Relaxed structures: LiAlO2

One point defect at a time was put into LiAlO2: O vacancy; H interstitial. The perfect cell has 28 atoms. Its lattice was held, and the atoms relaxed.

A neutral H interstitial in LiAlO2 (R-3m), 28-atom cell, spin-polarized, relaxed in PBEsol (VASP):
{"group": "R3", "cell": {"a": 7.417, "c": 14.188}, "sites": [["Al", "3a", 0, 0, 0.3557], ["Al", "9b", 0.0466, 0.8082, 0.0237], ["Al", "9b", 0.1435, 0.43, 0.3593], ["H", "3a", 0, 0, 0.21], ["Li", "3a", 0, 0, 0.8587], ["Li", "9b", 0.0441, 0.8086, 0.5249], ["Li", "9b", 0.1256, 0.4098, 0.8575], ["O", "3a", 0, 0, 0.0881], ["O", "3a", 0, 0, 0.6207], ["O", "9b", 0.0501, 0.8113, 0.7654], ["O", "9b", 0.0505, 0.8027, 0.2886], ["O", "9b", 0.1403, 0.4261, 0.6181], ["O", "9b", 0.1434, 0.4287, 0.0965]]}
